Crystal record: PbTe2O5 (P21/c)

This crystal was modelled from PbSe2O5 (P21/c) by replacing Se by Te.

PBEsol: plane-wave DFT (GPAW), gave the structure
HSE06: hybrid DFT (VASP), at the PBEsol geometry
MACE-MPA-0: machine-learned potential, relaxed for itself

Computing times, on virtual CPUs of a shared server
Method | k-points | One run
PBEsol (GPAW) | 4×2×2 | 3.3 min on 16 CPUs
mBJ (VASP) | 4×2×2 | not given
HSE06 (VASP) | 3×1×1 | not given
MACE-MPA-0 | n/a | under 1 s on 1 CPU
One run is the wall time to compute the 32-atom cell from scratch, at fixed geometry with those k-points, plus any analysis of its bands, orbitals and charges, which differs between methods.

An atom moved by 1.0 Å as the cell relaxed, so its bonds may not be those that it was built with. The HSE06 k-mesh misses a band edge, which was reached by a step of 0.38 eV along the PBEsol bands. Spin-orbit coupling is left out of the properties listed below, though the crystal holds Pb and Te.

{"space_group": "P21/c (No. 14)", "abc_angstrom": [4.618, 10.052, 12.721], "angles": [90, 108.24, 90], "sites": [["O", "4e", 0.9001, 0.21, 0.0447], ["O", "4e", 0.3604, 0.5605, 0.0831], ["O", "4e", 0.1728, 0.9855, 0.163], ["O", "4e", 0.4916, 0.2362, 0.1967], ["O", "4e", 0.067, 0.2036, 0.3631], ["Te", "4e", 0.3171, 0.7415, 0.1245], ["Te", "4e", 0.2821, 0.1212, 0.0828], ["Pb", "4e", 0.8489, 0.4704, 0.1416]]}

At 0 K, MACE-MPA-0 finds no imaginary vibration in a supercell of 64 atoms.

Property | Method and value
Band gap (eV) | PBEsol gives 2.61, HSE06 gives 3.77
Formation energy (eV/atom) | PBEsol gives −1.114, MACE-MPA-0 gives −1.254
Volume per atom (Å³) | PBEsol gives 17.53, MACE-MPA-0 gives 19.62
Bulk modulus (GPa) | MACE-MPA-0 gives 16

In PBEsol the gap is nearly direct; the valence edge is mainly O p; the conduction edge is mainly Te p and O p.